Relaxed structures from a DFT study of Si on Al's site in LaAlO3 (R-3c)

They can include metastable forms and reference structures, such as a clean host or a free molecule. Learned potentials proposed many of the starting structures, and made any amorphous part.

A periodic cell (Al15La16O48Si, charge +1), relaxed in r2SCAN:
80
Lattice="-5.3688 3.0997 8.7405 -5.3688 -3.0997 -8.7405 0 -6.1993 8.7405" pbc="T T T"
La -5.369 -3.098 -5.439
Al -2.685 -1.55 -4.369
O -5.213 -4.647 -3.283
O -6.787 -2.455 -3.279
O -4.1 -2.188 -3.273
Al -5.369 -3.1 -2.184
La -5.365 -6.178 -1.099
O -6.644 -4.006 -1.098
O -3.956 -3.754 -1.091
La -8.036 -1.561 -1.1
O -5.517 -1.553 -1.086
La -2.704 -1.557 -1.1
Al -2.685 -4.65 0.001
Al -5.37 0 0.001
Si -0.001 -0.001 0
O -5.23 -7.818 1.04
O -9.525 -0.855 1.044
O -6.778 -5.556 1.093
O -4.104 -5.313 1.091
O -7.916 -3.081 1.081
La -5.371 -3.103 1.097
O -2.532 -3.089 1.091
O -4.08 -0.897 1.086
O -6.79 -0.644 1.1
O -1.345 -0.618 1.051
Al -5.373 -6.197 2.188
Al -2.687 -1.555 2.189
Al -8.05 -1.549 2.189
O -6.633 -7.107 3.27
O -3.958 -6.861 3.26
O -5.516 -4.654 3.282
La -8.05 -4.642 3.28
La -2.692 -4.647 3.279
O -3.959 -2.454 3.273
O -9.336 -2.448 3.253
O -6.642 -2.203 3.278
O -1.274 -2.192 3.277
O -8.21 -0.011 3.28
La -5.364 -0.005 3.28
O -2.823 -0.001 3.264
Al -5.37 -3.1 4.371
Al -0.001 -3.1 4.371
Al -2.685 1.55 4.371
O -7.916 -6.2 5.48
La -5.375 -6.195 5.462
O -2.53 -6.189 5.462
O -9.465 -4.008 5.467
O -4.097 -3.997 5.462
O -1.404 -3.75 5.491
O -6.779 -3.746 5.47
La -8.046 -1.552 5.463
La -2.69 -1.556 5.463
O -5.222 -1.546 5.459
O -6.78 0.663 5.482
O -4.106 0.908 5.473
Al -2.691 -4.65 6.553
Al -8.051 -4.644 6.552
Al -5.366 -0.005 6.553
O -3.95 -5.555 7.642
La -5.368 -3.097 7.644
O -3.961 -0.644 7.649
O -9.394 -5.583 7.693
O -6.66 -5.303 7.657
O -1.214 -5.344 7.699
O -8.207 -3.112 7.652
O -2.823 -3.119 7.661
O -6.634 -0.889 7.652
O -5.508 1.616 7.702
Al -2.686 -1.55 8.741
La -8.035 -4.643 9.843
O -5.223 -4.646 9.828
La -2.702 -4.639 9.843
O -6.783 -2.447 9.833
O -4.096 -2.194 9.839
La -5.374 -0.023 9.842
Al -5.37 -3.1 10.927
O -6.64 -4.012 12.015
O -3.953 -3.745 12.022
O -5.528 -1.553 12.025
La -5.371 -3.1 14.181

A periodic cell (Al39La40O120Si, charge +1), relaxed in r2SCAN:
200
Lattice="-2.6844 -4.6495 13.1107 8.0532 7.7492 8.7405 -13.4219 1.5498 4.3702" pbc="T T T"
Si 0 0 0
La -5.371 0 3.279
O -2.824 0.001 3.255
La 0 -0.002 3.3
O -1.258 2.179 3.262
O 1.412 2.443 3.253
Al -8.059 1.549 4.37
Al -2.682 1.547 4.367
O 2.837 3.104 5.449
O -6.794 0.638 5.461
O -1.42 0.634 5.459
O -9.491 0.913 5.461
O -4.102 0.901 5.457
O 1.262 0.914 5.46
O -7.903 3.101 5.458
La -5.369 3.096 5.463
O -2.52 3.098 5.457
La 0 3.101 5.468
Al -10.733 0.003 6.558
Al -5.37 -0.003 6.556
Al 0.001 0 6.557
Al -2.684 4.649 6.556
Al 2.682 4.649 6.554
O -6.636 -0.913 7.645
O -1.263 -0.917 7.65
O -9.321 -0.642 7.647
O -10.905 1.546 7.636
La -8.049 1.55 7.649
O -5.526 1.546 7.646
La -2.685 1.547 7.649
O -0.161 1.548 7.648
O -9.319 3.734 7.643
O -3.946 3.734 7.646
O 1.422 3.735 7.646
O -6.631 4.007 7.645
O -1.262 4.013 7.648
O 4.106 4.005 7.643
La 5.35 6.19 7.64
O -3.952 -0.646 7.658
Al -2.683 -1.554 8.746
Al -8.053 -1.55 8.741
Al -10.74 3.098 8.735
Al -5.367 3.097 8.738
Al 0.001 3.1 8.74
O -1.42 -2.47 9.846
O -13.261 0.002 9.829
La -10.734 -0.001 9.837
O -7.895 0.002 9.829
La -5.368 0 9.833
O -2.523 -0.004 9.835
La 0.004 0.005 9.832
O -9.475 2.19 9.83
O -4.106 2.186 9.833
O 1.265 2.189 9.832
O -6.789 2.46 9.832
O -1.421 2.461 9.835
La -8.053 4.648 9.83
La -2.682 4.646 9.827
La 2.681 4.647 9.833
O -5.213 4.65 9.83
O 0.159 4.651 9.833
O -1.42 6.841 9.832
O 3.976 6.845 9.824
O 1.274 7.109 9.838
O 6.703 7.14 9.786
O -4.092 -2.204 9.86
Al -8.051 1.549 10.924
Al 2.685 1.55 10.926
Al -2.686 1.551 10.925
Al -5.364 6.195 10.923
Al 0.002 6.199 10.926
Al 5.367 6.193 10.929
O -5.506 -1.572 12.03
O -0.167 -1.566 12.025
La -13.418 -1.548 12.015
O -10.894 -1.548 12.017
La -8.054 -1.546 12.016
La -2.684 -1.53 12.011
O -9.314 0.641 12.015
O -3.949 0.638 12.019
O 1.416 0.631 12.015
O -12 0.913 12.019
O -6.629 0.9 12.016
O -1.268 0.906 12.021
La -10.732 3.1 12.019
O -8.2 3.103 12.016
La -5.371 3.097 12.015
O -2.846 3.104 12.018
La -0.003 3.101 12.017
O 2.521 3.097 12.021
O -6.624 5.314 12.026
O -1.271 5.293 12.016
O 4.102 5.288 12.016
O -3.958 5.574 12.02
O 1.417 5.56 12.022
La -2.667 7.739 12.01
O -0.159 7.75 12.018
O -3.89 -3.786 12.07
O -5.518 7.822 12.07
Al -10.735 0.002 13.11
Al -5.364 -0.005 13.113
Al -0.003 -0.004 13.111
Al 2.682 4.648 13.111
Al -8.05 4.654 13.111
Al -2.69 4.654 13.109
O -2.537 -3.173 14.152
La -10.735 -3.1 14.202
O -7.895 -3.101 14.204
La -5.387 -3.089 14.212
O -9.471 -0.911 14.2
O -4.096 -0.925 14.201
O -1.429 -0.665 14.196
O -12.155 -0.639 14.206
O -6.783 -0.644 14.205
La -8.051 1.549 14.204
O -5.208 1.546 14.204
O 0.146 1.547 14.205
O -10.575 1.552 14.202
La -2.684 1.554 14.205
La 2.678 1.551 14.203
O -6.785 3.744 14.2
O -1.425 3.75 14.206
O 3.947 3.737 14.203
O -9.47 4.019 14.207
O -4.104 4.011 14.204
O 1.262 4.008 14.206
O -7.886 6.216 14.197
La -5.368 6.179 14.212
O -2.547 6.221 14.192
La 0 6.197 14.204
O 2.841 6.197 14.205
La 5.364 6.197 14.208
O -4.164 8.435 14.153
Al -13.42 -1.544 15.293
Al -8.056 -1.549 15.296
Al -2.689 -1.546 15.299
Al -5.368 3.098 15.297
Al -0.003 3.1 15.298
O -14.756 -2.491 16.437
O -9.328 -2.459 16.384
O -12.03 -2.196 16.398
O -6.634 -2.192 16.389
La -10.734 0.002 16.389
O -8.212 -0.001 16.389
La -5.372 0.003 16.395
O -2.841 -0.001 16.391
La 0 0.001 16.391
O -6.632 2.187 16.387
O -1.265 2.189 16.39
O -9.318 2.462 16.39
O -3.947 2.463 16.39
O 1.422 2.46 16.392
La -8.056 4.644 16.391
O -0.158 4.648 16.392
O 5.208 4.647 16.393
O -5.529 4.653 16.387
La -2.684 4.651 16.391
La 2.681 4.651 16.386
O -3.962 6.853 16.362
O -6.633 7.12 16.376
Al -8.054 1.55 17.482
Al -2.685 1.552 17.483
Al 2.686 1.551 17.486
Al -5.371 6.203 17.476
La -13.405 -1.54 18.582
O -12.16 0.643 18.579
O -6.791 0.635 18.574
O -1.422 0.642 18.577
O -9.475 0.914 18.576
O -4.107 0.915 18.576
O 1.265 0.915 18.578
O -7.891 3.101 18.573
La -5.366 3.101 18.574
O -2.528 3.103 18.576
La -0.005 3.101 18.572
O 2.852 3.103 18.586
O -4.101 5.295 18.564
O 1.268 5.291 18.575
O -6.791 5.567 18.572
O -1.417 5.562 18.576
Al -10.735 0.001 19.667
Al -8.053 4.649 19.665
Al 2.679 4.646 19.664
Al -2.683 4.652 19.666
O -10.89 1.545 20.773
La -8.054 1.547 20.752
O -0.15 1.549 20.763
O -5.532 1.551 20.764
La -2.683 1.552 20.758
O -9.316 3.736 20.762
O -3.951 3.748 20.764
O 1.437 3.737 20.761
O -6.632 4.015 20.763
O -1.259 4.011 20.761
Al -5.372 3.102 21.855
Al 0.006 3.1 21.852
La -8.054 4.65 22.92
O -9.466 2.207 22.969
O -6.796 2.469 22.96
O -5.228 4.648 22.968

A periodic cell (Al15La16O48Si, charge +1), relaxed in HSE06:
80
Lattice="-5.3688 3.0997 8.7405 -5.3688 -3.0997 -8.7405 0 -6.1993 8.7405" pbc="T T T"
La -5.368 -3.099 -5.44
Al -2.685 -1.55 -4.369
O -5.185 -4.643 -3.287
O -6.799 -2.474 -3.279
O -4.11 -2.161 -3.268
Al -5.369 -3.1 -2.184
La -5.365 -6.18 -1.099
O -6.634 -4.03 -1.101
O -3.945 -3.734 -1.09
La -8.039 -1.56 -1.099
O -5.544 -1.557 -1.081
La -2.704 -1.555 -1.098
Al -2.685 -4.65 0.001
Al -5.37 0 0.001
Si -0.001 0 0.001
O -5.203 -7.818 1.034
O -9.54 -0.872 1.042
O -6.79 -5.575 1.095
O -4.116 -5.288 1.095
O -7.889 -3.075 1.076
La -5.37 -3.101 1.097
O -2.506 -3.085 1.086
O -4.089 -0.915 1.085
O -6.8 -0.619 1.105
O -1.352 -0.588 1.052
Al -5.374 -6.195 2.19
Al -2.688 -1.557 2.19
Al -8.047 -1.549 2.19
O -9.325 -2.474 3.246
O -6.624 -7.132 3.266
O -3.947 -6.843 3.258
O -5.546 -4.657 3.288
La -8.051 -4.642 3.28
La -2.692 -4.649 3.279
O -3.949 -2.481 3.268
O -6.63 -2.182 3.28
O -1.264 -2.173 3.277
O -8.235 -0.015 3.285
La -5.364 -0.005 3.279
O -2.85 -0.004 3.265
Al -5.369 -3.1 4.372
Al -0.001 -3.1 4.371
Al -2.685 1.55 4.371
O -7.889 -6.196 5.477
La -5.376 -6.196 5.463
O -2.503 -6.185 5.458
O -9.475 -4.027 5.465
O -4.109 -4.018 5.463
O -6.791 -3.719 5.474
O -1.413 -3.726 5.496
La -8.047 -1.55 5.463
La -2.689 -1.559 5.463
O -5.194 -1.541 5.454
O -6.792 0.643 5.485
O -4.116 0.932 5.476
Al -2.692 -4.651 6.552
Al -8.051 -4.643 6.552
Al -5.365 -0.005 6.553
O -3.939 -5.581 7.637
La -5.369 -3.099 7.645
O -6.624 -0.912 7.647
O -3.949 -0.624 7.648
O -9.388 -5.612 7.691
O -6.65 -5.284 7.657
O -1.2 -5.329 7.702
O -8.234 -3.115 7.656
O -2.85 -3.125 7.667
O -5.537 1.619 7.709
Al -2.685 -1.55 8.741
La -8.037 -4.646 9.841
O -5.195 -4.643 9.823
La -2.7 -4.639 9.841
O -6.795 -2.466 9.832
O -4.105 -2.169 9.844
La -5.375 -0.02 9.841
Al -5.37 -3.1 10.927
O -6.629 -4.039 12.01
O -3.94 -3.726 12.02
O -5.554 -1.556 12.029
La -5.37 -3.101 14.182

A periodic cell (Al15La16O48Si, net moment 1 μB), relaxed in HSE06:
80
Lattice="-5.3688 3.0997 8.7405 -5.3688 -3.0997 -8.7405 0 -6.1993 8.7405" pbc="T T T"
La -5.371 -3.099 -5.441
Al -2.686 -1.553 -4.371
O -5.215 -4.579 -3.382
O -6.697 -2.329 -3.301
O -4.014 -2.17 -3.155
Al -5.371 -3.103 -2.186
O -6.736 -4.032 -1.225
La -5.369 -6.18 -1.1
O -4.045 -3.876 -1.069
La -8.037 -1.564 -1.1
La -2.705 -1.565 -1.094
O -5.517 -1.631 -0.982
Al -2.687 -4.653 -0.001
Al -5.37 -0.003 0
O -5.228 -7.757 0.939
O -7.91 -3.013 0.981
O -2.536 -3.022 0.992
O -9.445 -0.743 1.017
O -6.687 -5.441 1.064
La -5.373 -3.108 1.094
O -3.998 -0.776 1.07
O -4.017 -5.301 1.21
O -6.713 -0.617 1.216
O -1.26 -0.594 1.156
Al -5.375 -6.199 2.192
Al -8.052 -1.555 2.187
Al -2.692 -1.561 2.186
O -6.726 -7.13 3.146
O -9.417 -2.478 3.136
O -4.046 -2.482 3.151
O -4.048 -6.981 3.285
La -2.693 -4.653 3.282
La -8.052 -4.648 3.285
O -6.729 -2.325 3.298
O -1.357 -2.314 3.289
La -5.371 -0.007 3.276
O -5.521 -4.729 3.383
O -8.217 -0.082 3.371
O -2.819 -0.078 3.363
Al -5.37 -3.103 4.37
Al -0.001 -3.102 4.37
Al -2.686 1.547 4.37
O -7.921 -6.128 5.376
O -2.524 -6.123 5.366
O -9.384 -3.893 5.45
O -4.011 -3.88 5.441
O -5.218 -1.476 5.355
La -5.371 -6.197 5.462
La -8.048 -1.554 5.458
La -2.688 -1.561 5.455
O -6.693 0.775 5.452
O -6.695 -3.723 5.589
O -1.324 -3.729 5.602
O -4.016 0.921 5.592
Al -5.367 -0.005 6.549
Al -2.688 -4.651 6.552
Al -8.048 -4.646 6.553
O -4.026 -5.59 7.523
O -6.724 -0.907 7.53
O -9.481 -5.613 7.581
La -5.367 -3.099 7.643
O -1.294 -5.464 7.721
O -6.742 -5.43 7.669
O -8.207 -3.187 7.75
O -4.054 -0.767 7.673
O -2.829 -3.195 7.76
O -5.512 1.549 7.797
Al -2.686 -1.553 8.74
Si -5.37 3.095 8.739
O -5.221 -4.574 9.721
La -8.035 -4.643 9.835
La -2.702 -4.643 9.841
O -6.696 -2.33 9.807
La -5.373 -0.025 9.839
O -4.005 -2.175 9.963
Al -5.37 -3.103 10.925
O -6.727 -4.036 11.894
O -4.044 -3.877 12.04
O -5.526 -1.626 12.121
La -5.371 -3.107 14.179

A periodic cell (Al15La16O48Si, charge +1), relaxed in DD-RSH-CAM:
80
Lattice="-5.3688 3.0997 8.7405 -5.3688 -3.0997 -8.7405 0 -6.1993 8.7405" pbc="T T T"
La -5.37 -3.095 -5.444
Al -2.685 -1.55 -4.369
O -5.195 -4.644 -3.287
O -6.794 -2.466 -3.279
O -4.105 -2.171 -3.268
Al -5.369 -3.1 -2.184
La -5.363 -6.182 -1.097
O -6.638 -4.023 -1.1
O -3.947 -3.739 -1.09
La -8.04 -1.561 -1.099
O -5.534 -1.556 -1.082
La -2.701 -1.552 -1.097
Al -2.685 -4.65 0.001
Al -5.37 -0.001 0.001
Si -0.001 0 0.002
O -5.211 -7.824 1.031
O -9.541 -0.864 1.038
O -1.343 -0.593 1.047
O -6.786 -5.569 1.095
O -4.113 -5.295 1.095
O -7.899 -3.076 1.078
La -5.372 -3.101 1.096
O -2.515 -3.084 1.087
O -4.085 -0.909 1.086
O -6.797 -0.626 1.105
Al -5.374 -6.193 2.192
Al -2.691 -1.558 2.192
Al -8.044 -1.55 2.192
O -9.329 -2.464 3.247
O -6.628 -7.122 3.266
O -3.952 -6.849 3.259
O -5.537 -4.656 3.288
La -2.691 -4.651 3.279
La -8.05 -4.642 3.279
O -3.952 -2.474 3.27
O -6.633 -2.189 3.28
O -1.269 -2.179 3.277
O -8.226 -0.015 3.284
La -5.363 -0.004 3.28
O -2.842 -0.004 3.265
Al -5.37 -3.1 4.371
Al -0.001 -3.1 4.371
Al -2.685 1.55 4.372
O -7.898 -6.195 5.478
La -5.376 -6.198 5.462
O -2.513 -6.186 5.459
O -9.47 -4.02 5.465
O -4.106 -4.011 5.463
O -6.787 -3.727 5.472
O -1.411 -3.734 5.495
La -8.047 -1.552 5.464
La -2.691 -1.556 5.464
O -5.203 -1.543 5.454
O -6.788 0.649 5.485
O -4.112 0.925 5.476
Al -2.695 -4.65 6.55
Al -8.048 -4.641 6.551
Al -5.364 -0.007 6.55
O -3.943 -5.572 7.638
La -5.37 -3.096 7.645
O -6.628 -0.902 7.647
O -3.954 -0.631 7.648
O -9.396 -5.609 7.695
O -6.654 -5.291 7.657
O -1.198 -5.338 7.705
O -8.224 -3.115 7.655
O -2.841 -3.125 7.665
O -5.529 1.625 7.712
Al -2.685 -1.55 8.741
La -8.041 -4.646 9.841
O -5.204 -4.643 9.824
La -2.697 -4.642 9.841
O -6.791 -2.46 9.832
O -4.1 -2.179 9.842
La -5.376 -0.02 9.839
Al -5.37 -3.1 10.927
O -6.633 -4.031 12.011
O -3.944 -3.734 12.02
O -5.544 -1.555 12.028
La -5.371 -3.102 14.184

A periodic cell (Al15La16O48Si, net moment 1 μB), relaxed in DD-RSH-CAM:
80
Lattice="-5.3688 3.0997 8.7405 -5.3688 -3.0997 -8.7405 0 -6.1993 8.7405" pbc="T T T"
La -5.371 -3.099 -5.446
Al -2.686 -1.553 -4.371
O -5.226 -4.582 -3.381
O -6.699 -2.325 -3.298
O -4.014 -2.18 -3.164
Al -5.371 -3.103 -2.186
O -6.734 -4.024 -1.215
La -5.366 -6.184 -1.099
O -4.042 -3.88 -1.073
La -8.041 -1.561 -1.099
La -2.7 -1.561 -1.096
O -5.508 -1.628 -0.987
Al -2.686 -4.654 -0.001
Al -5.371 -0.004 -0.001
Si -0.001 -0.003 -0.001
O -5.236 -7.758 0.941
O -7.923 -3.013 0.984
O -2.545 -3.023 0.993
O -9.448 -0.741 1.022
O -6.688 -5.438 1.07
La -5.374 -3.109 1.092
O -3.999 -0.775 1.074
O -4.019 -5.306 1.204
O -6.713 -0.628 1.21
O -1.259 -0.6 1.152
Al -5.375 -6.192 2.197
Al -8.045 -1.559 2.193
Al -2.7 -1.567 2.191
O -9.415 -2.467 3.144
O -6.723 -7.121 3.152
O -4.046 -2.479 3.157
O -4.048 -6.984 3.282
La -2.688 -4.654 3.279
La -8.055 -4.648 3.283
O -6.728 -2.329 3.297
O -1.357 -2.319 3.285
La -5.369 -0.003 3.277
O -5.511 -4.727 3.382
O -8.206 -0.082 3.369
O -2.808 -0.078 3.359
Al -5.37 -3.103 4.37
Al -0.002 -3.103 4.369
Al -2.686 1.546 4.369
O -7.933 -6.129 5.38
O -2.536 -6.125 5.371
O -4.013 -3.878 5.443
O -5.229 -1.479 5.357
La -5.374 -6.203 5.462
O -9.384 -3.888 5.454
La -8.051 -1.553 5.461
La -2.686 -1.557 5.457
O -6.693 0.777 5.457
O -6.695 -3.727 5.582
O -1.325 -3.739 5.596
O -4.017 0.916 5.587
Al -8.041 -4.639 6.547
Al -2.695 -4.647 6.546
Al -5.365 -0.013 6.542
O -4.028 -5.579 7.528
O -6.722 -0.9 7.535
O -9.481 -5.608 7.586
La -5.369 -3.096 7.646
O -1.292 -5.466 7.716
O -6.741 -5.432 7.664
O -8.196 -3.184 7.745
O -4.052 -0.768 7.67
O -2.817 -3.193 7.755
O -5.504 1.551 7.797
Al -2.685 -1.553 8.74
O -5.233 -4.579 9.724
La -8.04 -4.646 9.835
La -2.699 -4.647 9.839
O -6.698 -2.326 9.812
La -5.374 -0.022 9.838
O -4.006 -2.183 9.953
Al -5.37 -3.104 10.924
O -6.727 -4.027 11.902
O -4.042 -3.88 12.037
O -5.514 -1.625 12.118
La -5.371 -3.108 14.184
